Trigonal Ru5MoC3N3 from first principles

Ru5MoC3N3 was derived from Nb5MoC3N3 (P3m1; itself made from NbN by substitution) by replacing Nb by Ru.

We optimised the atoms and lattice with plane-wave PBEsol in GPAW, keeping the symmetry.

Computing times, on virtual CPUs of a shared server
Method | k-points | One run
PBEsol (GPAW) | 12×12×2 | 2.2 min on 8 CPUs
One run is the wall time to compute the 12-atom cell from scratch, at fixed geometry with those k-points, plus any analysis of its bands, orbitals and charges, which differs between methods.

A machine-learned potential finds that this structure, once disturbed, distorts and gains at least 270 meV per atom. The density of states is a broadened average over interpolated bands, and can be 20% or more from the value at the Fermi level itself. The formation energy's elemental references include diamond-cubic C.

data_Ru5MoC3N3
_symmetry_space_group_name_H-M 'P3m1'
_symmetry_Int_Tables_number 156
_cell_length_a 2.933
_cell_length_b 2.933
_cell_length_c 15.963
_cell_angle_alpha 90
_cell_angle_beta 90
_cell_angle_gamma 120
loop_
_atom_site_label
_atom_site_fract_x
_atom_site_fract_y
_atom_site_fract_z
C1 0 0 0.1689
C2 0 0 0.5022
C3 0 0 0.8352
N1 0 0 0.0125
N2 0 0 0.3375
N3 0 0 0.6766
Ru1 0.6667 0.3333 0.2378
Ru2 0.3333 0.6667 0.0883
Ru3 0.6667 0.3333 0.5711
Ru4 0.6667 0.3333 0.9007
Ru5 0.3333 0.6667 0.7523
Mo1 0.3333 0.6667 0.4168

In PBEsol it is unstable against its elements.

Property | PBEsol
Formation energy (eV/atom) | 0.545
Volume per atom (Å³) | 9.91
Density of states within 0.4 eV of E_F (states/eV per atom) | 0.71

It has no band gap in PBEsol, and the states at the Fermi level are mainly Ru d. Local-orbital optB88-vdW in the program SIESTA disagrees on the formation energy, giving 0.383 eV/atom. The machine-learned potential SevenNet-l3i5 has no result, as it relaxes the crystal to another structure.